Relaxed structures: Zr2TiGa2

Films of Zr2TiGa2 with (101) faces were cut to different thicknesses. Each has the bulk's composition, and bare surfaces. Indices refer to the conventional cell of the ordered crystal (P4/mbm). The in-plane lattice was held at the bulk's, and all atoms relaxed.

Zr2TiGa2 (P4/mbm), spin-polarized, relaxed in PBEsol:
{"group": "P4/mbm", "cell": {"a": 7.007, "c": 3.745}, "sites": [["Ga", "4h", 0.1269, 0.3731, 0.5], ["Ti", "2b", 0, 0, 0.5], ["Zr", "4g", 0.1754, 0.6754, 0]]}

The (101) surface of Zr2TiGa2 (P4/mbm), 5.0 Å film, spin-polarized, relaxed in PBEsol:
15
Lattice="7.0075 0 0 0 7.9453 0 0 0 17.4611" pbc="T T F"
Ga 2.55 5.985 6.773
Zr 5.664 2.204 7.095
Ti 7 6.771 7.435
Ga 4.293 7.795 7.433
Ga 1.174 1.258 7.716
Zr 1.036 4.049 7.894
Zr 4.795 5.114 8.167
Ti 3.504 2.208 8.731
Zr 2.212 7.246 9.294
Zr 5.971 0.366 9.567
Ga 5.834 3.158 9.745
Ga 2.715 4.566 10.029
Ti 0.008 5.59 10.026
Zr 1.343 2.211 10.366
Ga 4.458 6.376 10.688

The (101) surface of Zr2TiGa2 (P4/mbm), 5.0 Å film, spin-polarized, relaxed in r2SCAN (doubtful):
15
Lattice="7.0621 0 0 0 8.023 0 0 0 17.4611" pbc="T T F"
Ga 2.324 6.394 6.966
Zr 5.769 2.074 7.142
Ti 6.854 6.936 7.533
Ga 4.293 7.844 7.601
Zr 1.071 4.051 7.668
Ga 1.219 1.159 7.772
Zr 4.72 5.062 7.808
Ti 3.531 2.229 8.731
Ga 5.843 3.299 9.689
Zr 2.342 7.419 9.653
Zr 5.991 0.407 9.793
Ga 2.769 4.638 9.861
Ti 0.208 5.546 9.929
Zr 1.294 2.385 10.319
Ga 4.738 6.087 10.495

The (101) surface of Zr2TiGa2 (P4/mbm), 6.6 Å film, spin-polarized, relaxed in PBEsol:
20
Lattice="7.0075 0 0 0 7.9453 0 0 0 19.1125" pbc="T T F"
Zr 5.622 2.114 6.899
Ga 2.641 5.979 6.91
Ga 4.384 7.722 7.372
Ti 0.035 6.818 7.509
Zr 0.942 4.048 7.63
Ga 1.002 1.359 8.06
Zr 4.905 5.057 8.25
Ti 3.556 2.099 8.902
Ga 6.128 2.951 9.414
Zr 2.319 7.288 9.436
Zr 5.823 0.217 9.677
Ga 2.625 4.554 9.698
Ti 0.052 5.406 10.21
Zr 1.401 2.448 10.862
Ga 4.506 6.146 11.052
Zr 4.446 3.457 11.483
Ti 3.539 0.688 11.604
Ga 0.88 7.729 11.74
Ga 6.144 1.526 12.202
Zr 2.118 5.391 12.213

The (101) surface of Zr2TiGa2 (P4/mbm), 6.6 Å film, spin-polarized, relaxed in r2SCAN (doubtful):
20
Lattice="7.0621 0 0 0 8.023 0 0 0 19.1125" pbc="T T F"
Zr 5.699 2.148 6.79
Ga 2.688 6.08 6.85
Ti 0.003 6.973 7.302
Ga 4.399 7.855 7.338
Zr 1.015 4.144 7.653
Ga 0.968 1.406 8.077
Zr 4.951 5.167 8.243
Ti 3.565 2.173 8.744
Ga 6.171 2.972 9.333
Zr 2.321 7.385 9.432
Zr 5.852 0.194 9.681
Ga 2.64 4.607 9.779
Ti 0.034 5.406 10.368
Zr 1.42 2.411 10.87
Ga 4.499 6.173 11.036
Zr 4.546 3.435 11.46
Ti 3.534 0.606 11.811
Ga 0.868 7.747 11.774
Ga 6.219 1.499 12.262
Zr 2.168 5.431 12.323

The (101) surface of Zr2TiGa2 (P4/mbm), 8.3 Å film, spin-polarized, relaxed in PBEsol:
25
Lattice="7.0075 0 0 0 7.9453 0 0 0 20.764" pbc="T T F"
Zr 5.642 2.182 6.761
Ga 2.606 6.127 6.803
Ga 4.417 7.814 7.409
Ti 0.009 6.82 7.483
Zr 1.052 4.124 7.683
Ga 0.945 1.389 8.099
Zr 4.825 5.09 8.184
Ti 3.529 2.207 8.711
Ga 6.123 2.963 9.246
Zr 2.31 7.29 9.323
Zr 5.766 0.241 9.807
Ga 2.609 4.525 9.897
Ti 0 5.298 10.382
Ga 4.398 6.071 10.867
Zr 1.241 2.409 10.957
Zr 4.697 3.305 11.441
Ga 0.884 7.633 11.518
Ti 3.479 0.444 12.053
Zr 2.183 5.505 12.58
Ga 6.062 1.261 12.665
Zr 5.956 6.471 13.081
Ti 6.999 3.775 13.281
Ga 2.591 2.781 13.355
Zr 1.366 0.469 14.003
Ga 4.401 4.469 13.961

The (101) surface of Zr2TiGa2 (P4/mbm), 8.3 Å film, spin-polarized, relaxed in r2SCAN (doubtful):
25
Lattice="7.0621 0 0 0 8.023 0 0 0 20.764" pbc="T T F"
Zr 5.66 2.231 6.726
Ga 2.698 6.144 6.674
Ti 0.01 7.084 7.217
Ga 4.422 7.905 7.334
Zr 1.059 4.289 7.73
Ga 0.937 1.505 8.081
Zr 4.876 5.188 8.152
Ti 3.577 2.178 8.705
Ga 6.16 3.008 9.245
Zr 2.287 7.36 9.24
Zr 5.798 0.248 9.767
Ga 2.662 4.56 9.916
Ti 0 5.35 10.382
Ga 4.4 6.139 10.848
Zr 1.264 2.428 10.997
Zr 4.775 3.339 11.524
Ga 0.902 7.691 11.519
Ti 3.485 0.498 12.059
Zr 2.186 5.511 12.612
Ga 6.125 1.171 12.683
Zr 6.003 6.41 13.034
Ga 2.64 2.794 13.43
Ti 7.052 3.615 13.547
Zr 1.403 0.445 14.038
Ga 4.364 4.555 14.089

The (101) surface of Zr2TiGa2 (P4/mbm), 9.9 Å film, spin-polarized, relaxed in PBEsol:
30
Lattice="7.0075 0 0 0 7.9453 0 0 0 22.4154" pbc="T T F"
Zr 5.644 2.147 6.811
Ga 2.583 6.137 6.81
Ga 4.39 7.784 7.439
Ti 0.005 6.802 7.515
Zr 1.082 4.108 7.71
Ga 0.969 1.368 8.051
Zr 4.797 5.065 8.138
Ti 3.53 2.185 8.722
Ga 6.11 2.986 9.281
Zr 2.26 7.272 9.375
Zr 5.828 0.245 9.771
Ga 2.644 4.507 9.932
Ti 0.011 5.36 10.267
Zr 1.286 2.354 10.842
Ga 4.411 6.085 10.764
Zr 4.79 3.386 11.573
Ga 0.907 7.6 11.651
Ti 3.515 0.38 12.149
Ga 6.147 1.233 12.484
Zr 2.324 5.496 12.644
Zr 5.764 6.413 13.04
Ga 2.606 2.754 13.134
Ti 0.026 3.555 13.694
Zr 1.293 0.675 14.277
Ga 4.472 4.373 14.364
Zr 4.586 1.632 14.706
Ti 3.509 6.883 14.9
Ga 0.886 5.901 14.976
Zr 2.14 3.594 15.604
Ga 6.087 7.549 15.606

The (101) surface of Zr2TiGa2 (P4/mbm), 9.9 Å film, spin-polarized, relaxed in r2SCAN (doubtful):
30
Lattice="7.0621 0 0 0 8.023 0 0 0 22.4154" pbc="T T F"
Zr 5.685 2.224 6.712
Ga 2.661 6.21 6.689
Ti 7.042 7.107 7.203
Ga 4.407 7.926 7.328
Zr 1.076 4.324 7.753
Ga 0.964 1.509 8.018
Zr 4.845 5.193 8.119
Ti 3.573 2.207 8.711
Ga 6.152 3.026 9.223
Zr 2.3 7.394 9.306
Zr 5.861 0.217 9.708
Ga 2.677 4.586 9.938
Ti 0.005 5.334 10.397
Ga 4.429 6.154 10.793
Zr 1.288 2.394 10.862
Zr 4.819 3.402 11.553
Ga 0.898 7.666 11.623
Ti 3.536 0.463 12.018
Ga 6.208 1.21 12.478
Zr 2.33 5.58 12.707
Zr 5.831 6.425 13.109
Ga 2.621 2.771 13.192
Ti 0.042 3.589 13.704
Zr 1.314 0.603 14.296
Ga 4.495 4.287 14.397
Zr 4.607 1.473 14.663
Ga 0.876 5.894 15.087
Ti 3.511 6.712 15.212
Zr 2.154 3.572 15.703
Ga 6.192 7.609 15.726
